Relaxed structures: SrTiO3

In SrTiO3, one Sr atom in 8 was replaced by Ba, La or Pb. All runs used one cell of 40 atoms, in which the atoms and the lattice relaxed.

Ba substituting for Sr in SrTiO3 (Pm-3m), 1 in 8, relaxed in PBE (Quantum ESPRESSO):
{"group": "Pm-3m", "cell": {"a": 7.899}, "sites": [["Ba", "1a", 0, 0, 0], ["O", "12i", 0, 0.2533, 0.2533], ["O", "12j", 0.2513, 0.2513, 0.5], ["Sr", "1b", 0.5, 0.5, 0.5], ["Sr", "3c", 0, 0.5, 0.5], ["Sr", "3d", 0, 0, 0.5], ["Ti", "8g", 0.2513, 0.2513, 0.2513]]}

La substituting for Sr in SrTiO3 (Pm-3m), 1 in 8, spin-polarized, relaxed in PBE (Quantum ESPRESSO):
{"group": "Pm-3m", "cell": {"a": 7.881}, "sites": [["La", "1a", 0, 0, 0], ["O", "12i", 0, 0.2458, 0.2458], ["O", "12j", 0.249, 0.249, 0.5], ["Sr", "1b", 0.5, 0.5, 0.5], ["Sr", "3c", 0, 0.5, 0.5], ["Sr", "3d", 0, 0, 0.5], ["Ti", "8g", 0.2505, 0.2505, 0.2505]]}

Pb substituting for Sr in SrTiO3 (Pm-3m), 1 in 8, relaxed in PBE (Quantum ESPRESSO):
{"group": "Pm-3m", "cell": {"a": 7.884}, "sites": [["O", "12i", 0, 0.2521, 0.2521], ["O", "12j", 0.2506, 0.2506, 0.5], ["Pb", "1a", 0, 0, 0], ["Sr", "1b", 0.5, 0.5, 0.5], ["Sr", "3c", 0, 0.5, 0.5], ["Sr", "3d", 0, 0, 0.5], ["Ti", "8g", 0.2504, 0.2504, 0.2504]]}
